Pt3Se4Te2 (Cm)

The starting structure is that of PtSe2 (P-3m1), with 1/3 of the Se replaced by Te in one ordered arrangement.

Our DFT code relaxed the cell in r2SCAN+D3(BJ), with our DFT code's soft PAW datasets, plane waves to 500 eV, Gaussian smearing of 0.1 eV. That geometry also served for the hybrid HSE06+D3(BJ) (our DFT code). A copy was also relaxed with rVV10 (our DFT code).

Computing times, on virtual CPUs of a shared AMD EPYC server
Method | k-points | One run
r2SCAN+D3(BJ) (our DFT code) | 9×9×4 | 2.4 min on 2 CPUs
r2SCAN+D3(BJ) (VASP) | 9×9×4 | not given
rVV10 (our DFT code) | 9×9×4 | 3.3 min on 1 CPU
r2SCAN+D3(BJ)-ATM (our DFT code) | 9×9×4 | 2.9 min on 2 CPUs
HSE06+D3(BJ) (our DFT code) | 9×9×4 | 2.2 min on 12 CPUs
HISS+SOC (our DFT code) | 5×5×2 | 4.1 min on 8 CPUs
One run is the wall time to compute the 9-atom cell from scratch, at fixed geometry with those k-points, plus any analysis of its bands, orbitals and charges, which differs between methods.

HSE06+D3(BJ) tends to make a metal's bands too wide and its moments too large, so a GGA is often nearer to measurement. The density of states is a broadened average over interpolated bands, and can be 20% or more from the value at the Fermi level itself.

data_Pt3Se4Te2
_symmetry_space_group_name_H-M 'Cm'
_symmetry_Int_Tables_number 8
_cell_length_a 12.27
_cell_length_b 3.849
_cell_length_c 8.41
_cell_angle_alpha 90
_cell_angle_beta 94.87
_cell_angle_gamma 90
loop_
_atom_site_label
_atom_site_fract_x
_atom_site_fract_y
_atom_site_fract_z
Se1 0.5271 0 0.809
Se2 0.4776 0 0.1906
Se3 0.8587 0 0.4687
Se4 0.2 0 0.1367
Te1 0.1303 0 0.5299
Te2 0.8012 0 0.8707
Pt1 0.0048 0 0.0022
Pt2 0.3332 0 0.6652
Pt3 0.6672 0 0.327

Formation energy (eV/atom): r2SCAN+D3(BJ) gives −0.422, rVV10 gives −0.340
Volume per atom (Å³): r2SCAN+D3(BJ) gives 21.99, rVV10 gives 23.29
Density of states at E_F (states/eV per atom): r2SCAN+D3(BJ) gives 0.28, HSE06+D3(BJ) gives 0.20, rVV10 gives 0.34

It has no band gap in r2SCAN+D3(BJ), and the states at the Fermi level are mainly Se p and Pt d. It has none in HSE06+D3(BJ) either.